Magnetic moments of Nb3Co3C (Fd-3m)

The starting structure is Materials Project mp-505601.

Method
VASP relaxed the atoms and the lattice in PBE, with PBE PAW potentials (C, Co, Nb_pv), a 520 eV cutoff, Gaussian smearing of 0.1 eV and 4×4×4 k-points along the computed cell's own vectors. The spins are collinear and spin–orbit coupling is left out, so no moment has an orbital part. An atom's moment is the part within a sphere round it, so the atoms' moments needn't add up to the cell's. In a test, such moments on V to Ni lay typically 0.2 to 0.4 μB from measured ordered moments. In a test, a search of spin orders like the one below ended with antiparallel spins for three in four known antiferromagnets, and with parallel ones for seven in eight ferromagnets.

Computing times, on virtual CPUs of a shared Intel Xeon server
Method | k-points | Work | Runs | Total CPU time
PBE (VASP) | 4×4×4 | 1 cell of 28 atoms, relaxed | 4 | 4.1 h
A total includes any relaxation, mostly from another method's geometry, and further runs for band edges, spin states, other properties or references, whose cells and meshes can differ.

The PBE formation energy is against the pure elements, each relaxed by the same method, and has no fitted corrections. In a test on known compounds, such values lay typically 0.05 eV per atom from measured enthalpies, and over 0.18 in one case of ten. It doesn't show whether the crystal is stable against other compounds.

Structure
The crystal is cubic, Fd-3m (No. 227, origin choice 1), with a = 11.348 Å. These and the sites are of the conventional cell, and the computed one has 28 atoms.

Element | Site | Position | Spin moment in PBE (μB)
C | 16c | 0.1250, 0.1250, 0.1250 | 0.00
Co | 16d | 0.1250, 0.1250, 0.6250 | 0.98
Co | 32e | 0.0770, 0.0770, 0.4230 | 0.46
Nb | 48f | 0, 0, 0.1997 | −0.13

Results
Property | Method and value
Net spin moment of the 28-atom cell | PBE gives 5.60 μB
Formation energy | PBE gives −0.265 eV/atom
Volume | PBE gives 13.05 Å³ per atom

In PBE the state given has parallel spins, and no gap or one of under 0.1 eV. Its spins started with sizes of 2.5 μB on Co. The crystal was first relaxed from a start with parallel spins, and two other patterns of signs were then tried at that geometry. The first state is the one given. The nearest other had no atom with a moment of 0.1 μB or more, with a net moment of 0.00 μB for this cell, and lay 14 meV per atom of Co above it. An order that wasn't tried may lie lower. The relaxation kept the symmetry of the atoms and their starting spins. Any distortions of under 0.02 Å were then averaged out.